Relaxed structures: V2MnSn5Si

Biaxial strain was applied to V2MnSn5Si in the (001) plane. Positive strain is tensile. Indices refer to the conventional cell of the ordered crystal (C2). The atoms and the rest of the lattice relaxed, so that the only stress is the imposed one.

V2MnSn5Si (C2), spin-polarized, relaxed in r2SCAN (VASP):
{"group": "C2", "cell": {"a": 5.308, "b": 9.152, "c": 7.219, "beta": 90.82}, "sites": [["Mn", "2a", 0, 0.9708, 0], ["Si", "2a", 0, 0.6916, 0], ["Sn", "2a", 0, 0.3041, 0], ["Sn", "4c", 0.2448, 0.5901, 0.6852], ["Sn", "4c", 0.2467, 0.9223, 0.6635], ["V", "4c", 0.2354, 0.7543, 0.331]]}

V2MnSn5Si (C2), +1.2% biaxial strain in the (001) plane, spin-polarized, relaxed in r2SCAN (VASP):
{"group": "C2", "cell": {"a": 5.448, "b": 9.224, "c": 7.109, "beta": 90.73}, "sites": [["Mn", "2a", 0, 0.9703, 0], ["Si", "2a", 0, 0.6985, 0], ["Sn", "2a", 0, 0.3006, 0], ["Sn", "4c", 0.2459, 0.4217, 0.3366], ["Sn", "4c", 0.2486, 0.0899, 0.3169], ["V", "4c", 0.2041, 0.7537, 0.3142]]}

V2MnSn5Si (C2), +1.2% biaxial strain in the (001) plane, spin-polarized, relaxed in PBEsol (VASP) (doubtful):
{"group": "C2", "cell": {"a": 5.219, "b": 8.999, "c": 7.057, "beta": 90.51}, "sites": [["Mn", "2a", 0, 0.9837, 0], ["Si", "2a", 0, 0.695, 0], ["Sn", "2a", 0, 0.3237, 0], ["Sn", "4c", 0.2464, 0.9171, 0.659], ["Sn", "4c", 0.25, 0.088, 0.3129], ["V", "4c", 0.2319, 0.7437, 0.3166]]}

V2MnSn5Si (C2), +2.4% biaxial strain in the (001) plane, spin-polarized, relaxed in r2SCAN (VASP):
{"group": "C2", "cell": {"a": 5.512, "b": 9.334, "c": 7.044, "beta": 90.72}, "sites": [["Mn", "2a", 0, 0.9696, 0], ["Si", "2a", 0, 0.7036, 0], ["Sn", "2a", 0, 0.2939, 0], ["Sn", "4c", 0.2476, 0.4216, 0.3352], ["Sn", "4c", 0.2489, 0.5898, 0.684], ["V", "4c", 0.2019, 0.755, 0.3157]]}

V2MnSn5Si (C2), +2.4% biaxial strain in the (001) plane, spin-polarized, relaxed in PBEsol (VASP) (doubtful):
{"group": "C2", "cell": {"a": 5.281, "b": 9.106, "c": 6.993, "beta": 90.41}, "sites": [["Mn", "2a", 0, 0.9825, 0], ["Si", "2a", 0, 0.7015, 0], ["Sn", "2a", 0, 0.3186, 0], ["Sn", "4c", 0.2455, 0.9175, 0.6597], ["Sn", "4c", 0.2485, 0.5881, 0.6884], ["V", "4c", 0.2293, 0.743, 0.3186]]}

V2MnSn5Si (C2), +3.6% biaxial strain in the (001) plane, spin-polarized, relaxed in r2SCAN (VASP):
{"group": "C2", "cell": {"a": 5.577, "b": 9.443, "c": 6.982, "beta": 90.67}, "sites": [["Mn", "2a", 0, 0.9702, 0], ["Si", "2a", 0, 0.7083, 0], ["Sn", "2a", 0, 0.2881, 0], ["Sn", "4c", 0.2458, 0.5894, 0.6847], ["Sn", "4c", 0.249, 0.421, 0.334], ["V", "4c", 0.1997, 0.7563, 0.3172]]}

V2MnSn5Si (C2), +3.6% biaxial strain in the (001) plane, spin-polarized, relaxed in PBEsol (VASP) (doubtful):
{"group": "C2", "cell": {"a": 5.343, "b": 9.212, "c": 6.924, "beta": 90.26}, "sites": [["Mn", "2a", 0, 0.9831, 0], ["Si", "2a", 0, 0.7094, 0], ["Sn", "2a", 0, 0.3121, 0], ["Sn", "4c", 0.2442, 0.9178, 0.6608], ["Sn", "4c", 0.2457, 0.5879, 0.6899], ["V", "4c", 0.2264, 0.7421, 0.3207]]}

V2MnSn5Si (C2), +3.6% biaxial strain in the (001) plane, other dimensions held, spin-polarized, relaxed in r2SCAN (VASP):
{"group": "C2", "cell": {"a": 5.577, "b": 9.443, "c": 7.185, "beta": 90.75}, "sites": [["Mn", "2a", 0, 0.97, 0], ["Si", "2a", 0, 0.7059, 0], ["Sn", "2a", 0, 0.2911, 0], ["Sn", "4c", 0.2467, 0.5891, 0.6851], ["Sn", "4c", 0.2483, 0.4213, 0.3356], ["V", "4c", 0.2005, 0.7561, 0.3142]]}

V2MnSn5Si (C2), +3.6% biaxial strain in the (001) plane, other dimensions held, spin-polarized, relaxed in PBEsol (VASP) (doubtful):
{"group": "C2", "cell": {"a": 5.343, "b": 9.212, "c": 7.116, "beta": 90.61}, "sites": [["Mn", "2a", 0, 0.9817, 0], ["Si", "2a", 0, 0.7018, 0], ["Sn", "2a", 0, 0.3172, 0], ["Sn", "4c", 0.2462, 0.9173, 0.659], ["Sn", "4c", 0.248, 0.5887, 0.6881], ["V", "4c", 0.2272, 0.7435, 0.3159]]}
